Relaxed structures: Ga2BC2

In Ga2BC2, every B atom was replaced by Al, P or In. Each began in the structure of Ga2BC2, and the atoms and the lattice relaxed within its symmetry.

Ga2PC2 (I4/mmm), held on the lattice of Ga2BC2, relaxed in PBEsol:
{"group": "I4/mmm", "cell": {"a": 3.264, "c": 10.135}, "sites": [["C", "4e", 0, 0, 0.164], ["Ga", "4e", 0, 0, 0.3606], ["P", "2a", 0, 0, 0]]}
